Monoclinic Ag3AlGa2S3Se3 from first principles

Ag3AlGa2S3Se3 was modelled from InGaSSe (R3m; itself made from InSe by substitution) by replacing 33.3% of the Ga by Al in an ordered pattern, then replacing In by Ag.

The DFT code relaxed the cell in r2SCAN+D3(BJ), with the DFT code's soft PAW datasets, plane waves to 500 eV, Gaussian smearing of 0.1 eV. A copy was also relaxed with rVV10.

Computing times, on virtual CPUs of a shared Intel Xeon (Granite Rapids) server
Method | k-points | One run
r2SCAN+D3(BJ) | 6×6×4 | 5.3 min on 2 CPUs
rVV10 | 6×6×4 | 3.1 min on 2 CPUs
r2SCAN | 6×6×4 | 4.3 min on 1 CPU
HSE06 | 3×3×2 | 4.4 min on 2 CPUs
One run is the wall time to compute the 12-atom cell from scratch, at fixed geometry with those k-points, plus any analysis of its bands, orbitals and charges, which differs between methods.

An atom moved by 1.4 Å as the cell relaxed, so its bonds may not be those that it was built with. A machine-learned potential finds that this structure, once disturbed, distorts and gains at least 55 meV per atom. The formation energy's elemental references include the S8 molecule. The density of states is a broadened average over interpolated bands, and can be 20% or more from the value at the Fermi level itself.

The crystal is monoclinic (Cm). Its primitive cell in extended XYZ format, in Å:
12
Lattice="5.7708 -3.3318 -0.1804 0.3425 -6.0704 -0.0902 2.1434 -1.2375 -7.9228" pbc="T T T"
S 3.707 -2.303 -6.844
S 5.886 -5.193 -6.934
S 7.666 -8.341 -7.959
Al 6.048 -7.407 -6.543
Ga 5.509 -3.428 -0.433
Ga 1.99 -2.859 -0.343
Se 6.269 -7.535 -4.184
Se 2.724 -6.872 -4.202
Se 3.922 -4.796 -4.202
Ag 4.546 -6.54 -2.247
Ag 6.019 -3.85 -2.83
Ag 2.61 -3.09 -2.74

Property | Method and value
Formation energy (eV/atom) | r2SCAN+D3(BJ) gives −0.299, rVV10 gives −0.282
Volume per atom (Å³) | r2SCAN+D3(BJ) gives 22.19, rVV10 gives 23.46
Density of states within 0.4 eV of E_F (states/eV per atom) | r2SCAN+D3(BJ) gives 0.46, rVV10 gives 0.48

It has no band gap in r2SCAN+D3(BJ).